Cubic Ta4Ni2B from first principles

The starting structure is that of W4Ni2C (Fd-3m), with W replaced by Ta, and C replaced by B.

VASP relaxed the atoms and the lattice in PBE, with PBE PAW potentials (B, Ni_pv, Ta_pv), a 520 eV cutoff, Gaussian smearing of 0.1 eV and 4×4×4 k-points along the computed cell's own vectors. The spins are collinear and spin–orbit coupling is left out, so no moment has an orbital part. An atom's moment is the part within a sphere round it, so the atoms' moments needn't add up to the cell's.

Computing times, on virtual CPUs of a shared Intel Xeon server
Method | k-points | Work | Runs | Total CPU time
PBE (VASP) | 4×4×4 | 1 cell of 28 atoms, relaxed | 4 | 3.2 h
A total includes any relaxation, mostly from another method's geometry, and further runs for band edges, spin states, other properties or references, whose cells and meshes can differ.

The PBE formation energy is against the pure elements, each relaxed by the same method, and has no fitted corrections. In a test on known compounds, such values lay typically 0.05 eV per atom from measured enthalpies, and over 0.18 in one case of ten. It doesn't show whether the crystal is stable against other compounds.

The crystal is cubic (Fd-3m). Its 28-atom cell in JSON:
{"lattice_angstrom": [[0.0, 5.8885, 5.8885], [5.8885, 0.0, 5.8885], [5.8885, 5.8885, 0.0]], "species": ["B", "B", "B", "B", "Ni", "Ni", "Ni", "Ni", "Ni", "Ni", "Ni", "Ni", "Ta", "Ta", "Ta", "Ta", "Ta", "Ta", "Ta", "Ta", "Ta", "Ta", "Ta", "Ta", "Ta", "Ta", "Ta", "Ta"], "fractional": [[0.125, 0.125, 0.125], [0.125, 0.125, 0.625], [0.625, 0.125, 0.125], [0.125, 0.625, 0.125], [0.831, 0.831, 0.831], [0.831, 0.831, 0.5071], [0.5071, 0.831, 0.831], [0.831, 0.5071, 0.831], [0.419, 0.419, 0.419], [0.419, 0.419, 0.7429], [0.419, 0.7429, 0.419], [0.7429, 0.419, 0.419], [0.4364, 0.0636, 0.0636], [0.0636, 0.4364, 0.4364], [0.0636, 0.4364, 0.0636], [0.0636, 0.0636, 0.4364], [0.4364, 0.0636, 0.4364], [0.4364, 0.4364, 0.0636], [0.1864, 0.8136, 0.1864], [0.8136, 0.1864, 0.8136], [0.8136, 0.1864, 0.1864], [0.1864, 0.1864, 0.8136], [0.1864, 0.8136, 0.8136], [0.8136, 0.8136, 0.1864], [0.625, 0.625, 0.625], [0.625, 0.625, 0.125], [0.125, 0.625, 0.625], [0.625, 0.125, 0.625]]}

Spin moments in μB, in the same order of atoms:
PBE: 0.00 0.00 0.00 0.00 0.00 0.00 0.00 0.00 0.00 0.00 0.00 0.00 0.00 0.00 0.00 0.00 0.00 0.00 0.00 0.00 0.00 0.00 0.00 0.00 0.00 0.00 0.00 0.00

Property | Method and value
Net spin moment of the 28-atom cell | PBE gives 0.00 μB
Formation energy | PBE gives −0.308 eV/atom
Volume | PBE gives 14.58 Å³ per atom

In PBE the state given has no atom with a moment of 0.1 μB or more, and no gap or one of under 0.1 eV. Its spins started with sizes of 1.5 μB on Ni. The crystal was first relaxed from a start with parallel spins, and two other patterns of signs were then tried at that geometry. Both ended with much the same moments as the first. An order that wasn't tried may lie lower. The relaxation kept the symmetry of the atoms and their starting spins. Any distortions of under 0.02 Å were then averaged out.